Computed properties of TaWMo2 (Cmmm)

The starting structure is a calculated one from the Alexandria database (agm003188338).

The DFT code relaxed the cell in r2SCAN, with the DFT code's soft PAW datasets, plane waves to 500 eV, Gaussian smearing of 0.1 eV. A copy was also relaxed with the hybrid HSE06.

Computing times, on virtual CPUs of a shared Intel Xeon server
Method | k-points | One run
r2SCAN | 15×15×4 | 3.1 min on 1 CPU
r2SCAN+D3(BJ)-ATM | 15×15×4 | 1.7 min on 1 CPU
HISS | 12×12×3 | 3.1 min on 2 CPUs
HSE06 | 12×12×3 | 2.3 min on 2 CPUs
One run is the wall time to compute the 4-atom cell from scratch, at fixed geometry with those k-points, plus any analysis of its bands, orbitals and charges, which differs between methods.

The plasma energy is the unscreened one, from the bands' slopes on the Fermi surface, which was sampled on a fine grid of its own, and not on the k-mesh. It is not the plasmon's energy, which is shifted by transitions between bands. Among metals that have been measured, Drude fits to optical data mostly come within 10% of such values for simple and noble metals. They are up to about 40% lower for transition metals and their compounds, and lower still for strongly correlated ones. The mean over directions is a root mean square. Spin-orbit coupling can matter with Ta and W: in tests on metals with 5d elements, it lowered the plasma energy by 5% typically and 17% at most. The resistivity is only the part that phonons cause in a perfect, ordered crystal, by the Boltzmann equation with harmonic phonons and no thermal expansion. In tests, half of 74 compounds measured 1.1 to 2 times r2SCAN's value, or 1.2 to 2.1 times PBEsol's, in part from their defects. A quarter measured more, carbides often several times as much, and a few about a third less than was computed. Spin-orbit coupling is left out, and can matter with Ta or W: in tests with Ta, W, Re, Ir and Pt, leaving it out put the resistivity 4 to 36% low. The mean over directions is the inverse of the mean conductivity, and is near a polycrystal's value. HSE06 tends to make a metal's bands too wide and its moments too large, so a GGA is often nearer to measurement.

The crystal is orthorhombic (Cmmm). Its primitive cell in POSCAR format:
TaWMo2
1.0
1.5934 -2.2684 0
1.5934 2.2684 0
0 0 8.9754
Mo Ta W
2 1 1
Direct
0.5 0.5 0.2554
0.5 0.5 0.7446
0 0 0
0 0 0.5

Property | r2SCAN | HSE06
Formation energy (eV/atom) | −0.072 | −0.074
Volume per atom (Å³) | 16.22 | 16.07
Resistivity from phonons at 300 K (mean over directions), in μΩ cm | 4.6 | n/a
Drude plasma energy (mean over directions), in eV | 6.92 | n/a

It has no band gap in r2SCAN. It has none in HISS or HSE06 either.

At 0 K, r2SCAN finds no imaginary vibration in a supercell of 200 atoms.